Computed properties of YSc2AlN4 (I-4m2)

YSc2AlN4 was built from YSc3N4 (I4/mmm) by replacing 33.3% of the Sc by Al in an ordered pattern.

We optimised the atoms and lattice with plane-wave LDA in VASP, keeping the symmetry. We then ran r2SCAN (VASP) and revPBE (ABINIT) on the result. For comparison we relaxed it with the machine-learned potential MACE-MPA-0+D3(BJ).

Computing times, on virtual CPUs of a shared server
Method | k-points | One run
LDA (VASP) | 7×7×7 | not given
revPBE (ABINIT) | 7×7×7 | 10 min on 2 CPUs
r2SCAN (VASP) | 7×7×7 | not given
MACE-MPA-0+D3(BJ) | n/a | under 1 s on 1 CPU
One run is the wall time to compute the 8-atom cell from scratch, at fixed geometry with those k-points, plus any analysis of its bands, orbitals and charges, which differs between methods.

A machine-learned potential finds that this structure, once disturbed, distorts and gains at least 18 meV per atom.

The crystal is tetragonal, I-4m2 (No. 119), with a = 4.510 Å, c = 8.840 Å. Its sites are N 4f (1/2, 0, 0.011), 4e (0, 0, 0.258); Al 2d (1/2, 0, 1/4); Sc 2b (0, 0, 1/2), 2c (0, 1/2, 1/4); Y 2a (0, 0, 0). Y has 6 N at 2.26 to 2.28 Å; Sc has 6 N at 2.14 to 2.30 Å; Al has 6 N at 2.12 to 2.26 Å.

Band gap (eV): LDA gives 0.22, r2SCAN gives 0.76, revPBE gives 0.42
Formation energy (eV/atom): LDA gives −1.871, MACE-MPA-0+D3(BJ) gives −1.666
Volume per atom (Å³): LDA gives 11.24, MACE-MPA-0+D3(BJ) gives 11.44

The LDA gap is so narrow that the bands may be crossed or inverted.

At 0 K, LDA finds it unstable, with imaginary vibration at the zone centre (down to 201i cm⁻¹).